Relaxed structures: ScRuIn

In ScRuIn, a fraction x of the Ru atoms was replaced by Fe. Every composition used one cell of 12 atoms with 4 of these sites, and the atoms and the lattice relaxed.

ScRuIn (I4mm), relaxed in PBEsol:
{"group": "I4mm", "cell": {"a": 3.341, "c": 9.488}, "sites": [["In", "2a", 0, 0, 0.306], ["Ru", "2a", 0, 0, 0.641], ["Sc", "2a", 0, 0, 0.9997]]}

Sc4FeRu3In4 (Imm2), relaxed in r2SCAN (doubtful: a missing or small moment may come from starting with too little spin, or none):
{"group": "Imm2", "cell": {"a": 4.718, "b": 9.432, "c": 9.649}, "sites": [["Fe", "2b", 0, 0.5, 0.6399], ["In", "2a", 0, 0, 0.3025], ["In", "2b", 0, 0.5, 0.3051], ["In", "4d", 0, 0.2543, 0.8036], ["Ru", "2a", 0, 0, 0.6443], ["Ru", "4d", 0, 0.2488, 0.1419], ["Sc", "2a", 0, 0, 0.0003], ["Sc", "2b", 0, 0.5, 0.0022], ["Sc", "4d", 0, 0.2511, 0.5008]]}

Sc2FeRuIn2 (Amm2), relaxed in PBEsol:
{"group": "Amm2", "cell": {"a": 4.649, "b": 4.649, "c": 9.572}, "sites": [["Fe", "2b", 0.5, 0, 0.1413], ["In", "2a", 0, 0, 0.3034], ["In", "2b", 0.5, 0, 0.8036], ["Ru", "2a", 0, 0, 0.641], ["Sc", "2a", 0, 0, 0.0018], ["Sc", "2b", 0.5, 0, 0.5023]]}

ScFeIn (I4mm), spin-polarized, relaxed in PBEsol:
{"group": "I4mm", "cell": {"a": 3.282, "c": 9.559}, "sites": [["Fe", "2a", 0, 0, 0.6449], ["In", "2a", 0, 0, 0.3003], ["Sc", "2a", 0, 0, 0.0015]]}
